In2BAlAs4 (P3m1)

This crystal was derived from In2GaAlAs4 (P3m1; itself made from InAs by substitution) by replacing Ga by B.

How was it computed?
The geometry is from PBEsol (Quantum ESPRESSO, 50 Ry cutoff) under symmetry constraints. Values from the machine-learned potential PET-OMat-S follow a separate relaxation.

Computing times, on virtual CPUs of a shared server
Method | k-points | One run
PBEsol (Quantum ESPRESSO) | 10×10×3 | 2.5 min on 8 CPUs
PET-OMat-S | n/a | under 1 s on 1 CPU
One run is the wall time to compute the 8-atom cell from scratch, at fixed geometry with those k-points, plus any analysis of its bands, orbitals and charges, which differs between methods.

The density of states is a broadened average over interpolated bands, and can be 20% or more from the value at the Fermi level itself.

What does the calculation predict?
Formation energy (eV/atom): PBEsol gives 0.042, PET-OMat-S gives 0.013
Volume per atom (Å³): PBEsol gives 23.10, PET-OMat-S gives 24.06
Bulk modulus (GPa): PET-OMat-S gives 61
Density of states at E_F (states/eV per atom): PBEsol gives 0.07

It has no band gap in PBEsol.

What is known of its stability?
At 0 K, PET-OMat-S finds no imaginary vibration in a supercell of 32 atoms. In PBEsol it is unstable against its elements.

Where are the atoms?
Trigonal, P3m1 (No. 156), with a = 3.985 Å, c = 13.439 Å
Al 1b (1/3, 2/3, 0.2325)
B 1a (0, 0, 0.0130)
As 1b (1/3, 2/3, 0.4138), 1a (0, 0, 0.1690), 1b (1/3, 2/3, 0.9667), 1a (0, 0, 0.6888)
In 1b (1/3, 2/3, 0.7712), 1a (0, 0, 0.4961)